Relaxed structures: Al2AsSb

Films of Al2AsSb with (11-20) faces were cut to different thicknesses. Each has the bulk's composition, and bare surfaces. Indices refer to the conventional cell of the ordered crystal (P3m1). The in-plane lattice was held at the bulk's, and all atoms relaxed.

The (11-20) surface of Al2AsSb (P3m1), 4.2 Å film, relaxed in PBEsol (VASP):
8
Lattice="6.8883 0 0 0 7.2339 0 0 0 15.0882" pbc="T T F"
Sb 2.453 6.109 6.087
As 5.884 1.125 6.429
Al 0.072 6.336 7.213
Al 3.633 0.899 7.287
Al 3.633 4.515 7.801
Al 0.072 2.719 7.875
As 5.884 4.742 8.659
Sb 2.453 2.492 9.001

The (11-20) surface of Al2AsSb (P3m1), 6.3 Å film, relaxed in PBEsol (VASP):
12
Lattice="6.8883 0 0 0 7.2339 0 0 0 17.1764" pbc="T T F"
Sb 2.54 5.827 6.144
As 5.989 1.306 6.397
Al 3.676 0.82 6.923
Al 0.108 6.421 7.009
Al 6.602 2.31 8.588
Sb 2.449 2.498 8.588
As 5.924 4.806 8.588
Al 3.409 5.042 8.588
Al 0.108 6.421 10.168
Al 3.676 0.82 10.253
As 5.989 1.306 10.78
Sb 2.54 5.827 11.033

The (11-20) surface of Al2AsSb (P3m1), 8.4 Å film, relaxed in PBEsol (VASP):
16
Lattice="6.8883 0 0 0 7.2339 0 0 0 19.2646" pbc="T T F"
Sb 2.55 5.892 6.02
As 5.996 1.254 6.514
Al 3.696 0.759 7.076
Al 0.203 6.416 7.128
Al 3.45 4.957 8.362
Al 6.656 2.375 8.595
As 5.938 4.801 8.576
Sb 2.48 2.483 8.668
Sb 2.48 6.099 10.596
As 5.938 1.184 10.688
Al 6.656 5.992 10.67
Al 3.45 1.34 10.902
Al 0.203 2.799 12.136
Al 3.696 4.375 12.189
As 5.996 4.871 12.75
Sb 2.55 2.275 13.245
